Computed properties of Y4HfZrSi2O14 (Cm)

Y4HfZrSi2O14 was modelled from Y2HfSiO7 (Cm; itself made from Y2Si2O7 by substitution) by replacing 50% of the Hf by Zr in an ordered pattern.

The geometry is from LDA (VASP, 520 eV cutoff) under symmetry constraints. Single-point runs followed with the hybrid HSE06@PBE (GPAW). Values from the machine-learned potential MACE-MPA-0 follow a separate relaxation.

Computing times, on virtual CPUs of a shared server
Method | k-points | One run
LDA (VASP) | 4×3×3 | not given
HSE06@PBE (GPAW) | 2×2×2 | 5.4 min on 6 CPUs
MACE-MPA-0 | n/a | under 1 s on 1 CPU
One run is the wall time to compute the 22-atom cell from scratch, at fixed geometry with those k-points, plus any analysis of its bands, orbitals and charges, which differs between methods.

The crystal is monoclinic (Cm). Its primitive cell in extended XYZ format, in Å:
22
Lattice="1.2449 0 6.6476 4.5111 -4.5261 -3.3259 4.5111 4.5261 -3.3259" pbc="T T T"
O 6.652 -3.179 1.758
O 6.027 1.345 -1.554
O 4.378 1.657 1.67
O 3.757 -2.89 -1.666
O 4.378 -1.657 1.67
O 3.757 2.89 -1.666
O 6.652 3.179 1.758
O 6.027 -1.345 -1.554
O 2.725 0 -0.18
O 7.864 0 -0.17
O 4.194 0 3.835
O 8.06 0 -2.824
O 1.621 0 2.619
O 5.519 0 -4.048
Si 3.098 0 5.09
Si 6.987 0 -1.546
Y 5.162 2.73 0.007
Y 4.551 -1.797 -3.317
Y 5.162 -2.73 0.007
Y 4.551 1.797 -3.317
Zr 3.34 0 1.695
Hf 7.23 0 -4.958

Property | Method and value
Band gap (eV) | LDA gives 4.59, HSE06@PBE gives 6.44
Formation energy (eV/atom) | LDA gives −3.712, MACE-MPA-0 gives −3.477
Volume per atom (Å³) | LDA gives 14.04, MACE-MPA-0 gives 14.99
Bulk modulus (GPa) | MACE-MPA-0 gives 103
Harmonic-mean electron mass (m_e) | LDA gives 0.492

In LDA the gap is direct in this ordered cell; the valence edge is mainly O p.

At 0 K, MACE-MPA-0 finds no imaginary vibration in a supercell of 44 atoms.